Relaxed structures from a DFT study of interstitial Ar in LiTaO3 (R3c)

They can include metastable forms and reference structures, such as a clean host or a free molecule. Learned potentials proposed many of the starting structures, and made any amorphous part.

A periodic cell (ArLi16O48Ta16, charge +4), relaxed in DD-RSH-CAM:
81
Lattice="5.1374 -8.8982 0 -5.1374 -8.8982 0 -5.1374 -2.9661 -9.201" pbc="T T T"
Li -7.11 -16.96 -9.078
Li -10.095 -11.829 -9.102
Li -5.058 -11.82 -9.105
Ta -5.076 -14.844 -8.409
Ta -2.562 -10.516 -8.44
Ta -7.645 -10.361 -8.41
Ta -5.291 -6.056 -8.214
O -4.165 -19.548 -7.501
O -4.179 -10.64 -7.457
O -4.532 -4.468 -7.538
O -4.125 -16.174 -7.408
O -6.685 -15.11 -7.449
O -1.745 -14.96 -7.372
O -4.466 -13.322 -7.426
O -6.655 -11.664 -7.398
O -1.531 -11.732 -7.446
O -1.985 -8.907 -7.429
O -7.054 -8.84 -7.415
O -4.234 -7.24 -7.283
Li -5.123 -8.979 -6.962
Li -0.038 -9.006 -6.987
Li -2.594 -4.461 -6.886
Li -2.581 -13.288 -6.714
Ta -5.109 -11.91 -6.17
Ta -2.652 -16.307 -6.135
Ta 0.041 -11.868 -6.14
Ta -2.536 -7.479 -6.116
O -0.549 -10.33 -5.19
O -6.071 -7.59 -5.152
O -0.871 -7.637 -5.175
O -3.126 -5.911 -5.178
O -3.463 -3.26 -5.244
O -3.475 -17.686 -5.112
O -3.154 -14.814 -5.096
O -0.99 -13.136 -5.138
O -3.489 -12.107 -5.134
O -3.513 -8.736 -5.064
O -6.058 -13.119 -5.043
O -5.628 -10.384 -5.042
Li -2.503 -10.434 -4.966
Li -7.601 -10.53 -4.713
Li 0.024 -14.751 -4.551
Li 0.042 -5.886 -4.484
Ta 0.119 -8.797 -3.951
Ta -5.247 -8.764 -3.943
Ta -2.595 -4.52 -3.875
Ta -2.525 -13.33 -3.814
Li -5.319 -12.109 -3.391
O -2.07 -2.881 -2.976
O -1.635 -18.001 -2.883
O -4.151 -13.585 -2.855
O 0.945 -13.601 -2.891
O -1.991 -11.695 -2.857
O -1.595 -8.883 -2.897
O -4.477 -7.374 -2.861
O 0.652 -7.359 -2.866
O -1.518 -14.583 -2.804
O 0.892 -10.199 -2.801
O -1.515 -5.668 -2.804
O -4.23 -10.081 -2.475
Li -0.03 -12.006 -2.273
Li 2.586 -7.357 -2.197
Li -2.538 -7.222 -2.235
O -4.989 -11.05 -1.848
Ta 2.43 -10.406 -1.715
Ta -2.202 -10.089 -1.697
Ta 0.079 -14.882 -1.561
Ta 0.053 -5.909 -1.498
O -0.645 -1.669 -0.803
O -0.423 -13.272 -0.583
O -0.806 -10.558 -0.566
O 2.045 -8.893 -0.573
O -3.431 -6.218 -0.586
O -0.988 -16.03 -0.493
Ar -3.12 -12.211 -0.466
O 1.706 -11.655 -0.508
O -3.055 -8.936 -0.483
O -0.955 -7.213 -0.533
O 1.663 -6.206 -0.544
O -0.561 -4.39 -0.449
Li -2.563 -4.501 -0.186

A periodic cell (ArLi16O48Ta16, charge +3, net moment 1 μB), relaxed in DD-RSH-CAM:
81
Lattice="5.1374 -8.8982 0 -5.1374 -8.8982 0 -5.1374 -2.9661 -9.201" pbc="T T T"
Li -5.133 -3.015 -9.162
Li -2.471 -16.05 -9.106
Ta -5.132 -14.801 -8.493
Ta -2.613 -10.414 -8.497
Ta -5.138 -5.946 -8.547
Ta -7.594 -10.514 -8.355
O -4.093 -16.116 -7.57
O -6.758 -15.068 -7.552
O -4.47 -13.291 -7.56
O -4.274 -10.553 -7.56
O -2.002 -8.864 -7.555
O -4.175 -19.536 -7.521
O -1.614 -15.086 -7.542
O -1.584 -11.65 -7.51
O -7.091 -8.905 -7.509
O -4.147 -7.176 -7.473
O -4.571 -4.417 -7.544
O -6.671 -11.812 -7.435
Li -7.791 -13.434 -7.134
Li -5.127 -17.806 -6.962
Li -2.508 -13.396 -6.942
Li -5.17 -8.807 -6.901
Ta -5.003 -11.767 -6.256
Ta -2.6 -16.323 -6.209
Ta 0.005 -11.855 -6.216
Ta -2.538 -7.434 -6.228
Li -5.117 -5.955 -5.524
O -5.866 -13.263 -5.265
O -1.019 -13.172 -5.273
O -6.065 -7.651 -5.273
O -0.921 -7.648 -5.261
O -3.128 -5.835 -5.267
O -3.427 -3.224 -5.323
O -3.588 -17.596 -5.23
O -3.156 -14.779 -5.248
O -3.439 -12.027 -5.234
O -5.702 -10.359 -5.208
O -0.601 -10.351 -5.224
O -3.568 -8.649 -5.183
Li -2.572 -19.243 -4.607
Li -4.977 -14.975 -4.606
Li -2.541 -10.326 -4.556
Ta -2.194 -4.407 -4.203
Ta -2.639 -13.289 -3.929
Ta -0.025 -8.899 -3.935
Ta -5.151 -8.821 -3.907
Ar 0.57 -13.051 -3.165
O -4.235 -13.562 -2.955
O 0.529 -7.342 -2.955
O -1.609 -5.72 -2.98
O -1.967 -2.931 -3.014
O -1.632 -17.996 -2.949
O -1.727 -14.691 -2.863
O -1.991 -11.826 -2.909
O -4.147 -10.117 -2.902
O 1.034 -10.129 -2.948
O -1.632 -9.162 -2.935
O -4.541 -7.275 -2.867
Li -2.542 -7.43 -2.559
Li 2.361 -7.518 -2.365
Li -5.156 -11.836 -2.309
Li -0.161 -11.291 -2.077
Ta -0.362 -14.946 -1.618
Ta 2.582 -10.371 -1.634
Ta -2.654 -10.345 -1.591
Ta -0.043 -5.928 -1.601
O -3.405 -5.426 -1.173
O 1.491 -11.63 -0.695
O -0.63 -4.387 -0.651
O -0.956 -1.721 -0.653
O -1.108 -16.268 -0.618
O -0.647 -13.385 -0.607
O -3.599 -11.684 -0.631
O -0.996 -10.596 -0.608
O 1.92 -8.867 -0.647
O -3.192 -8.847 -0.565
O -1.121 -7.188 -0.622
O 1.568 -6.186 -0.64
O 1.34 -15.226 -0.352
Li 0.012 -8.944 -0.173
Li -2.584 -13.334 -0.012

A periodic cell (ArLi16O48Ta16, charge +2), relaxed in DD-RSH-CAM:
81
Lattice="5.1374 -8.8982 0 -5.1374 -8.8982 0 -5.1374 -2.9661 -9.201" pbc="T T T"
Li -2.77 -16.426 -9.173
Li -2.536 -7.465 -9.195
Li -5.129 -11.931 -9.122
Ta -5.302 -6.333 -8.78
Ta -5.117 -14.847 -8.5
Ta -7.683 -10.423 -8.466
Ta -2.512 -10.438 -8.483
Ar -3.918 -4.427 -7.688
O -1.623 -15.132 -7.597
O -4.146 -7.263 -7.585
O -4.092 -16.134 -7.517
O -6.73 -15.135 -7.527
O -4.529 -13.333 -7.498
O -6.673 -11.698 -7.483
O -1.483 -11.681 -7.457
O -4.145 -10.656 -7.494
O -7.08 -8.891 -7.512
O -1.939 -8.88 -7.539
O -4.154 -19.467 -7.396
Li -2.45 -13.43 -6.966
Li -5.129 -17.695 -6.921
Li -5.122 -8.946 -6.872
Li -7.121 -13.518 -6.655
Ta -2.557 -16.341 -6.184
Ta -5.055 -11.85 -6.167
Ta -2.56 -7.467 -6.21
Ta 0.02 -11.653 -6.094
O -0.593 -13.561 -5.83
O -3.1 -5.884 -5.277
O -3.584 -17.598 -5.208
O -3.091 -14.753 -5.213
O -6.094 -13.159 -5.183
O -5.737 -10.35 -5.213
O -0.716 -10.22 -5.189
O -3.588 -8.721 -5.229
O -6.069 -7.672 -5.225
O -0.944 -7.647 -5.207
O -3.519 -3.167 -5.163
O -3.502 -12.111 -5.136
Li -5.182 -14.849 -4.692
O -0.953 -12.782 -4.706
Li -7.677 -10.408 -4.609
Li -5.015 -6.05 -4.644
Li -2.623 -10.398 -4.525
Ta -5.149 -8.907 -3.907
Ta -0.022 -8.908 -3.873
Ta -2.547 -4.498 -3.873
Ta -2.695 -13.421 -3.76
O -1.555 -5.837 -2.952
O -1.593 -18.067 -2.865
O -1.608 -14.673 -2.857
O 0.97 -13.646 -2.908
O -4.118 -10.168 -2.911
O 1.01 -10.208 -2.922
O -1.605 -9.152 -2.864
O -4.543 -7.392 -2.92
O 0.697 -7.395 -2.935
O -1.947 -2.961 -2.916
O -4.3 -13.581 -2.833
O -2.034 -11.863 -2.823
Li -5.144 -11.81 -2.544
Li -0.031 -11.944 -2.399
Li -2.485 -16.375 -2.261
Li -2.631 -7.468 -2.286
Ta 0.003 -14.84 -1.588
Ta -2.571 -10.432 -1.57
Ta 2.537 -10.438 -1.6
Ta 0.006 -6.148 -1.64
O -3.671 -11.761 -0.676
Li -5.184 -8.938 -0.736
O -0.854 -4.637 -0.667
O -1.032 -16.17 -0.647
O -0.6 -13.331 -0.617
O 1.54 -11.725 -0.629
O -0.978 -10.633 -0.561
O -3.225 -8.885 -0.614
O 1.99 -8.916 -0.586
O -1.018 -7.347 -0.612
O -3.538 -6.234 -0.588
O 1.575 -6.213 -0.589
O -0.943 -1.813 -0.608

A periodic cell (ArLi16O48Ta16, charge +1, net moment 1 μB), relaxed in DD-RSH-CAM:
81
Lattice="5.1374 -8.8982 0 -5.1374 -8.8982 0 -5.1374 -2.9661 -9.201" pbc="T T T"
Li -5.142 -11.933 -8.751
Ta -5.135 -14.87 -8.542
Ta -7.683 -10.453 -8.517
Ta -2.577 -10.462 -8.513
Ta -5.125 -5.991 -8.51
O -4.173 -19.6 -7.555
O -4.105 -16.149 -7.569
O -6.785 -15.138 -7.607
O -7.073 -8.91 -7.565
O -1.96 -8.926 -7.556
O -1.612 -15.092 -7.541
O -4.565 -13.354 -7.51
O -6.681 -11.725 -7.505
O -1.55 -11.741 -7.541
O -4.2 -10.685 -7.516
O -4.168 -7.337 -7.544
O -4.514 -4.488 -7.506
Li -5.094 -17.853 -7.212
Li -7.677 -13.423 -6.935
Li -2.616 -13.373 -6.929
Li -5.166 -9.011 -6.909
Ta -2.534 -16.346 -6.253
Ta -2.656 -7.463 -6.3
Ta 0.019 -11.953 -6.223
Ta -5.141 -11.923 -6.142
O -3.607 -17.648 -5.338
O -3.196 -14.859 -5.255
O -3.503 -12.177 -5.265
O -0.623 -10.363 -5.291
O -0.946 -7.552 -5.305
O -3.161 -5.926 -5.33
O -6.131 -13.237 -5.204
O -1.015 -13.197 -5.21
O -5.767 -10.4 -5.208
O -3.554 -8.749 -5.222
O -6.087 -7.697 -5.232
O -3.507 -3.263 -5.229
Li -5.107 -14.806 -4.579
Li -2.595 -10.497 -4.6
Li -7.708 -10.424 -4.643
Li -5.102 -5.976 -4.587
Ta -0.1 -8.796 -4.207
Ta -2.584 -13.453 -3.922
Ta -5.136 -8.943 -3.885
Ta -2.543 -4.561 -3.917
O -4.243 -13.727 -2.979
O 1.255 -9.88 -3.012
O -4.065 -5.108 -3.003
O -1.603 -18.065 -2.882
O -1.54 -14.673 -2.91
O -2.349 -11.883 -2.942
Ar 0.099 -11.755 -2.867
O -4.155 -10.2 -2.882
O -1.509 -9.233 -2.937
O -4.536 -7.508 -2.864
O 0.582 -7.472 -2.946
O -1.518 -5.836 -2.942
O -2.016 -2.999 -2.893
Li -5.058 -11.954 -2.395
Li -2.558 -16.363 -2.338
Li -2.592 -7.462 -2.329
Ta 0.011 -14.905 -1.58
Ta -2.577 -10.444 -1.585
Li 0.029 -8.936 -1.631
Ta 0.009 -5.983 -1.606
Ta 2.682 -10.465 -1.539
O -3.189 -8.893 -0.653
O -0.951 -7.379 -0.657
O -1.022 -16.211 -0.625
O -0.578 -13.394 -0.599
O -3.548 -11.728 -0.571
O -0.931 -10.532 -0.592
O 1.876 -8.935 -0.629
O -3.495 -6.226 -0.598
O 1.633 -6.231 -0.648
O -0.61 -4.451 -0.649
O -0.852 -1.716 -0.61
O 1.649 -11.675 -0.535
Li -2.513 -13.426 -0.066
Li -5.091 -8.904 -0.04
Li -2.584 -4.516 -0.02

A periodic cell (ArLi16O48Ta16), relaxed in DD-RSH-CAM:
81
Lattice="5.1374 -8.8982 0 -5.1374 -8.8982 0 -5.1374 -2.9661 -9.201" pbc="T T T"
Li -5.138 -11.926 -8.745
Ta -5.123 -14.868 -8.549
Ta -2.578 -10.454 -8.518
Ta -7.692 -10.444 -8.516
Ta -5.122 -5.986 -8.539
O -4.087 -16.141 -7.577
O -6.761 -15.132 -7.591
O -7.054 -8.912 -7.564
O -1.953 -8.924 -7.56
O -4.169 -19.583 -7.541
O -1.611 -15.083 -7.541
O -4.556 -13.351 -7.517
O -6.686 -11.727 -7.504
O -1.558 -11.731 -7.546
O -4.198 -10.672 -7.511
O -4.139 -7.293 -7.548
O -4.526 -4.466 -7.539
Li -5.091 -17.83 -7.13
Li -2.608 -13.361 -6.94
Li -5.128 -8.971 -6.899
Li -2.553 -4.539 -6.942
Ta -2.521 -16.334 -6.265
Ta -2.58 -7.473 -6.263
Ta 0.012 -11.953 -6.231
Ta -5.146 -11.923 -6.142
O -3.581 -17.665 -5.37
O -3.497 -12.176 -5.288
O -0.618 -10.388 -5.278
O -0.927 -7.627 -5.28
O -3.148 -5.924 -5.334
O -3.206 -14.877 -5.24
O -6.113 -13.248 -5.205
O -1.028 -13.212 -5.243
O -5.768 -10.409 -5.201
O -3.551 -8.752 -5.238
O -6.073 -7.68 -5.241
O -3.514 -3.276 -5.244
Li -2.577 -10.467 -4.603
Li -5.097 -5.972 -4.611
Li 0.01 -5.978 -4.559
Li -2.578 -1.53 -4.604
Ta 0.029 -8.904 -4.123
Ta -2.599 -13.446 -3.93
Ta -5.125 -8.935 -3.883
Ta -2.54 -4.556 -3.928
O -4.242 -13.708 -2.976
O -2.404 -11.871 -2.958
O 1.232 -9.838 -2.983
O -4.025 -5.153 -2.996
O -1.551 -18.038 -2.868
O -1.539 -14.663 -2.916
Ar 0.007 -11.915 -2.863
O -4.151 -10.186 -2.88
O -1.505 -9.237 -2.917
O -4.513 -7.511 -2.856
O 0.55 -7.418 -2.942
O -1.516 -5.814 -2.938
O -2.029 -2.984 -2.929
Li -5.088 -11.919 -2.369
Li -2.568 -7.461 -2.36
Li 2.55 -7.479 -2.366
Ta 0.005 -14.911 -1.576
Ta -2.565 -10.425 -1.602
Ta 2.598 -10.43 -1.613
Li 0.026 -8.941 -1.608
Ta 0.01 -5.983 -1.62
O -1.021 -16.223 -0.636
O -0.588 -13.421 -0.565
O -3.547 -11.713 -0.577
O 1.618 -11.669 -0.568
O -0.935 -10.534 -0.58
O -3.194 -8.893 -0.648
O 1.852 -8.919 -0.608
O -0.953 -7.372 -0.65
O -3.505 -6.217 -0.583
O 1.634 -6.213 -0.643
O -0.62 -4.452 -0.649
O -0.912 -1.74 -0.645
Li -5.118 -8.948 -0.067
Li -2.531 -13.411 -0.018
Li -2.584 -4.491 -0.044

A periodic cell (ArLi16O48Ta16, charge +1, net moment 1 μB), relaxed in HSE06:
81
Lattice="5.1374 -8.8982 0 -5.1374 -8.8982 0 -5.1374 -2.9661 -9.201" pbc="T T T"
Li -7.596 -16.276 -9.192
Li -2.596 -16.299 -9.171
Li -5.114 -11.812 -9.182
Ta -5.177 -6.065 -8.808
Ta -5.034 -14.791 -8.522
Ta -2.534 -10.357 -8.486
Ta -7.626 -10.307 -8.518
O -3.979 -16.109 -7.577
O -1.542 -15.026 -7.556
O -6.397 -11.369 -7.603
O -4.909 -4.353 -7.618
O -4.112 -19.511 -7.495
O -6.523 -15.346 -7.54
Ar -7.867 -13.316 -7.473
O -4.478 -13.272 -7.518
O -1.548 -11.653 -7.482
O -4.085 -10.533 -7.464
O -1.912 -8.873 -7.489
O -7.007 -8.779 -7.548
O -4.098 -7.086 -7.544
Li -5.097 -17.693 -6.982
Li -2.529 -13.319 -6.929
Li -5.082 -8.884 -6.922
Ta -2.53 -16.288 -6.205
Ta -5.075 -11.821 -6.181
Ta -2.51 -7.393 -6.185
Li -5.12 -5.886 -6.227
Ta 0.009 -11.733 -6.143
O -3.14 -14.749 -5.253
O -3.54 -8.71 -5.252
O -5.969 -7.501 -5.256
O -3.536 -17.602 -5.249
O -0.897 -13.204 -5.223
O -6.088 -13.1 -5.209
O -3.419 -12.046 -5.226
O -5.718 -10.292 -5.205
O -0.671 -10.258 -5.218
O -0.9 -7.576 -5.176
O -3.272 -5.919 -5.198
O -3.55 -3.107 -5.143
Li -5.094 -14.745 -4.658
Li -7.642 -10.365 -4.618
Li -2.583 -10.339 -4.628
Li 0.06 -14.801 -4.149
Ta -2.496 -13.318 -3.91
Ta 0.042 -8.859 -3.912
Ta -5.089 -8.844 -3.914
Ta -2.539 -4.43 -3.944
O -1.605 -17.967 -2.968
O -4.143 -13.53 -2.954
O -4.065 -10.142 -2.952
O 0.748 -7.355 -2.95
O -1.483 -5.733 -3.008
O -1.928 -2.892 -2.978
O -1.5 -14.62 -2.909
O 0.997 -13.574 -2.908
O -1.881 -11.781 -2.946
O 1.023 -10.18 -2.942
O -1.572 -9.066 -2.907
O -4.467 -7.338 -2.907
Li -5.113 -11.8 -2.594
Li -2.461 -16.281 -2.297
Li 0.045 -11.89 -2.321
Li -2.517 -7.351 -2.327
Ta 2.58 -10.336 -1.655
Ta 0.086 -5.985 -1.702
Ta -2.502 -10.323 -1.621
Ta 0.051 -14.808 -1.54
O -0.562 -13.254 -0.671
O -3.548 -11.685 -0.689
O 1.634 -11.668 -0.657
O -0.982 -7.203 -0.726
O -0.709 -4.453 -0.717
O -0.88 -1.697 -0.745
O -0.942 -16.125 -0.603
O -0.897 -10.577 -0.609
O -3.141 -8.817 -0.634
O 1.985 -8.832 -0.64
O -3.441 -6.092 -0.607
O 1.661 -6.103 -0.623
Li -5.097 -8.883 -0.031

A periodic cell (ArLi16O48Ta16, charge +1, net moment 1 μB), relaxed in DD-RSH-CAM:
81
Lattice="5.1374 -8.8982 0 -5.1374 -8.8982 0 -5.1374 -2.9661 -9.201" pbc="T T T"
Li -7.587 -16.283 -9.197
Li -2.612 -16.305 -9.182
Li -5.118 -11.813 -9.181
Ta -5.177 -6.08 -8.814
Ta -5.044 -14.791 -8.526
Ta -2.528 -10.363 -8.483
Ta -7.628 -10.31 -8.519
O -3.971 -16.084 -7.581
O -6.394 -11.348 -7.599
O -7.03 -8.78 -7.551
O -4.916 -4.357 -7.61
O -4.102 -19.521 -7.488
O -6.517 -15.365 -7.543
O -1.517 -15.032 -7.546
Ar -7.854 -13.314 -7.468
O -4.502 -13.276 -7.515
O -1.528 -11.637 -7.483
O -4.072 -10.556 -7.463
O -1.935 -8.875 -7.488
O -4.099 -7.072 -7.54
Li -5.102 -17.673 -6.999
Li -2.529 -13.311 -6.934
Li -5.087 -8.902 -6.925
Ta -2.527 -16.284 -6.214
Ta -5.078 -11.823 -6.185
Ta -2.514 -7.389 -6.188
Li -5.122 -5.893 -6.23
Ta 0.015 -11.72 -6.134
O -3.123 -14.748 -5.255
O -3.543 -8.695 -5.253
O -5.98 -7.515 -5.255
O -3.543 -17.576 -5.247
O -0.902 -13.181 -5.226
O -6.091 -13.082 -5.196
O -3.434 -12.058 -5.224
O -5.701 -10.294 -5.204
O -0.659 -10.258 -5.208
O -0.917 -7.587 -5.171
O -3.256 -5.917 -5.194
O -3.559 -3.111 -5.133
Li -5.096 -14.741 -4.668
Li -7.637 -10.36 -4.616
Li -2.592 -10.34 -4.639
Li 0.067 -14.799 -4.148
Ta -2.497 -13.316 -3.913
Ta 0.041 -8.857 -3.911
Ta -5.087 -8.847 -3.919
Ta -2.536 -4.429 -3.939
O -1.588 -17.983 -2.962
O -4.059 -10.129 -2.953
O -1.477 -5.717 -3.003
O -1.939 -2.895 -2.971
O -1.49 -14.606 -2.916
O 1.007 -13.587 -2.909
O -4.13 -13.547 -2.949
O -1.899 -11.786 -2.944
O 1.036 -10.16 -2.943
O -1.558 -9.079 -2.901
O 0.731 -7.357 -2.945
O -4.482 -7.339 -2.911
Li -5.109 -11.8 -2.621
Li -2.453 -16.284 -2.306
Li 0.046 -11.892 -2.328
Li -2.516 -7.351 -2.33
Ta 2.58 -10.34 -1.653
Ta 0.087 -5.992 -1.7
Ta -2.504 -10.324 -1.624
Ta 0.052 -14.807 -1.545
O -0.546 -13.258 -0.671
O -3.56 -11.669 -0.685
O 1.622 -11.651 -0.655
O -0.992 -7.189 -0.724
O -0.697 -4.462 -0.709
O -0.894 -1.715 -0.729
O -0.948 -16.107 -0.604
O -0.913 -10.594 -0.61
O -3.126 -8.822 -0.635
O 2.004 -8.838 -0.638
O -3.456 -6.107 -0.602
O 1.648 -6.12 -0.62
Li -5.098 -8.881 -0.04

A periodic cell (ArLi16O48Ta16, charge +3, atomic moments summing to 0.9 μB), relaxed in r2SCAN:
81
Lattice="5.1374 -8.8982 0 -5.1374 -8.8982 0 -5.1374 -2.9661 -9.201" pbc="T T T"
Li -5.123 -11.89 -9.192
Li -2.183 -7.822 -8.958
Ta -5.12 -14.823 -8.535
Ta -2.586 -10.478 -8.492
Ta -7.713 -10.42 -8.51
Ta -5.397 -6.166 -8.524
O -3.786 -4.682 -8.127
O -6.78 -15.118 -7.595
O -4.503 -13.306 -7.563
O -6.699 -11.731 -7.554
O -4.232 -19.597 -7.533
O -4.16 -16.175 -7.55
O -1.814 -15.045 -7.537
O -1.562 -11.722 -7.469
O -4.239 -10.592 -7.538
O -7.1 -8.89 -7.548
O -1.943 -8.921 -7.496
O -4.2 -7.245 -7.514
O -4.794 -4.575 -7.236
Li -5.161 -17.783 -7.042
Li -2.605 -13.326 -6.85
Li -5.139 -8.914 -6.891
Li -7.46 -13.4 -6.787
Ta -2.61 -16.336 -6.211
Ta -5.151 -11.864 -6.246
Ta -2.54 -7.432 -6.185
Ta -0.053 -11.702 -6.063
O -3.552 -17.74 -5.277
O -3.581 -8.727 -5.251
O -6.087 -7.648 -5.256
O -0.875 -7.582 -5.264
O -3.196 -5.866 -5.276
O -3.206 -14.819 -5.227
O -6.154 -13.164 -5.239
O -1.007 -13.159 -5.224
O -3.526 -12.112 -5.244
O -5.751 -10.377 -5.18
O -3.526 -3.149 -5.214
O -0.752 -10.247 -5.146
Li -2.681 -10.412 -4.803
Li -5.142 -14.763 -4.619
Li -7.648 -10.447 -4.581
Li -5.137 -5.923 -4.641
Ta 0.152 -8.836 -3.964
Ta -2.554 -13.36 -3.929
Ta -5.141 -8.863 -3.923
Ta -2.597 -4.48 -3.909
Li -5.147 -11.839 -3.209
O -4.224 -13.566 -2.976
O -1.91 -11.733 -3.034
O -4.067 -10.198 -2.959
O -1.591 -8.797 -2.981
O -4.485 -7.348 -2.969
O -1.936 -2.91 -2.976
O -1.603 -18.014 -2.895
O -1.575 -14.659 -2.925
O 0.923 -13.564 -2.934
O 1.004 -10.176 -2.911
O 0.741 -7.347 -2.941
O -1.543 -5.752 -2.949
Li 0.025 -11.883 -2.295
Li -2.616 -7.213 -2.284
Li -2.509 -16.32 -2.237
Ta -2.337 -10.074 -1.914
Ta -0.015 -14.857 -1.633
Ta 2.627 -10.432 -1.611
Ta 0.016 -6.022 -1.636
Ar -3.308 -12.258 -0.884
O -0.586 -13.306 -0.662
O 1.585 -11.719 -0.652
O -0.935 -10.593 -0.705
O -3.226 -8.914 -0.678
O -1.01 -7.296 -0.662
O -3.51 -6.227 -0.653
O -1.036 -16.137 -0.63
O 1.966 -8.907 -0.615
O 1.623 -6.163 -0.603
O -0.76 -4.52 -0.587
O -0.854 -1.748 -0.578
Li -5.141 -8.874 -0.203
Li 2.403 -13.458 -0.042

A periodic cell (ArLi16O48Ta16, charge +3, atomic moments summing to 0.9 μB), relaxed in r2SCAN:
81
Lattice="5.1374 -8.8982 0 -5.1374 -8.8982 0 -5.1374 -2.9661 -9.201" pbc="T T T"
Li -2.766 -16.37 -9.183
Li -7.675 -16.324 -9.197
Li -5.099 -11.91 -9.138
Ta -5.285 -6.28 -8.81
Ta -5.129 -14.81 -8.533
Ta -7.627 -10.359 -8.532
Ta -2.499 -10.412 -8.508
Ar -3.885 -4.355 -7.783
O -6.751 -15.081 -7.561
O -1.597 -14.997 -7.581
O -1.9 -8.855 -7.56
O -7.027 -8.822 -7.567
O -4.138 -7.243 -7.608
O -4.17 -19.329 -7.484
O -4.07 -16.093 -7.55
O -4.525 -13.279 -7.536
O -6.692 -11.67 -7.5
O -1.482 -11.738 -7.482
O -4.147 -10.592 -7.513
Li -2.593 -13.359 -7.107
Li -5.126 -17.598 -6.942
Li -5.107 -8.896 -6.892
Li -7.158 -13.475 -6.657
Ta -2.537 -16.292 -6.208
Ta -5.062 -11.808 -6.192
Ta 0.071 -11.526 -6.224
Ta -2.566 -7.439 -6.239
O -0.41 -13.658 -5.826
O -3.572 -8.725 -5.259
O -6.033 -7.609 -5.251
O -3.138 -5.847 -5.302
O -3.558 -17.584 -5.247
O -3.116 -14.708 -5.237
O -6.084 -13.136 -5.193
O -3.471 -12.062 -5.169
O -5.788 -10.311 -5.243
O -0.723 -10.188 -5.235
O -0.915 -7.588 -5.249
O -3.534 -3.117 -5.212
O -1.002 -12.842 -4.934
Li -5.155 -14.817 -4.742
Li -7.691 -10.371 -4.593
Li -2.605 -10.359 -4.548
Li -4.966 -6.117 -4.489
Ta -5.15 -8.892 -3.947
Ta -0.003 -8.852 -3.909
Ta -2.545 -4.47 -3.891
Ta -2.738 -13.385 -3.763
O 0.915 -13.578 -2.972
O 1.01 -10.184 -2.956
O 0.746 -7.336 -2.978
O -1.575 -5.827 -2.962
O -1.939 -2.916 -2.956
O -1.596 -18.006 -2.879
O -1.604 -14.646 -2.91
O -1.952 -11.825 -2.926
O -4.118 -10.169 -2.941
O -1.613 -9.091 -2.922
O -4.52 -7.367 -2.942
O -4.347 -13.505 -2.842
Li -5.169 -11.751 -2.503
Li -2.481 -16.329 -2.281
Li -0.01 -11.868 -2.341
Li -2.63 -7.441 -2.321
Ta 0.023 -6.104 -1.664
Ta 0.009 -14.799 -1.608
Ta -2.552 -10.393 -1.626
Ta 2.536 -10.4 -1.626
Li -5.161 -8.906 -0.912
O -1.014 -16.152 -0.673
O -3.64 -11.759 -0.731
O 1.551 -11.72 -0.664
O -3.204 -8.836 -0.678
O -0.882 -4.604 -0.682
O -0.912 -1.761 -0.658
O -0.634 -13.294 -0.64
O -0.937 -10.582 -0.622
O 1.96 -8.881 -0.6
O -0.974 -7.351 -0.639
O -3.494 -6.165 -0.646
O 1.609 -6.16 -0.609
